Relaxed structures: AgGaTe2

The Ga and Ag atoms of AgGaTe2 were arranged in different patterns on the sites that they share. All patterns used one cell of 16 atoms with 8 of these sites, and the atoms and the lattice relaxed.

AgGaTe2 (Fdd2), relaxed in PBEsol (GPAW):
{"group": "Fdd2", "cell": {"a": 8.86, "b": 8.863, "c": 12.126}, "sites": [["Ag", "8a", 0, 0, 0.9999], ["Ga", "8a", 0, 0, 0.5], ["Te", "16b", 0.0064, 0.2436, 0.625]]}

AgGaTe2 (Ama2), relaxed in PBEsol (GPAW):
{"group": "Ama2", "cell": {"a": 8.849, "b": 8.816, "c": 12.32}, "sites": [["Ag", "4a", 0, 0, 0.0033], ["Ag", "4b", 0.25, 0.2511, 0.7518], ["Ga", "4a", 0, 0, 0.4938], ["Ga", "4b", 0.25, 0.2253, 0.2502], ["Te", "4b", 0.25, 0.489, 0.1267], ["Te", "4b", 0.25, 0.498, 0.6234], ["Te", "8c", 0.007, 0.2506, 0.3754]]}

AgGaTe2 (Aem2), relaxed in PBEsol (GPAW):
{"group": "Aem2", "cell": {"a": 8.813, "b": 8.828, "c": 12.314}, "sites": [["Ag", "4b", 0.5, 0, 0.4922], ["Ag", "4c", 0.2445, 0.25, 0.749], ["Ga", "4a", 0, 0, 0.0109], ["Ga", "4c", 0.252, 0.25, 0.2501], ["Te", "4c", 0.0057, 0.25, 0.3814], ["Te", "4c", 0.4942, 0.25, 0.3661], ["Te", "8d", 0.2499, 0.0058, 0.1251]]}

AgGaTe2 (Pmn21), relaxed in PBEsol (GPAW):
{"group": "Pmn2_1", "cell": {"a": 4.419, "b": 8.768, "c": 6.206}, "sites": [["Ag", "2a", 0, 0.3656, 0.0178], ["Ga", "2a", 0, 0.8703, 0.9787], ["Te", "2a", 0, 0.1227, 0.7375], ["Te", "2a", 0, 0.6214, 0.766]]}
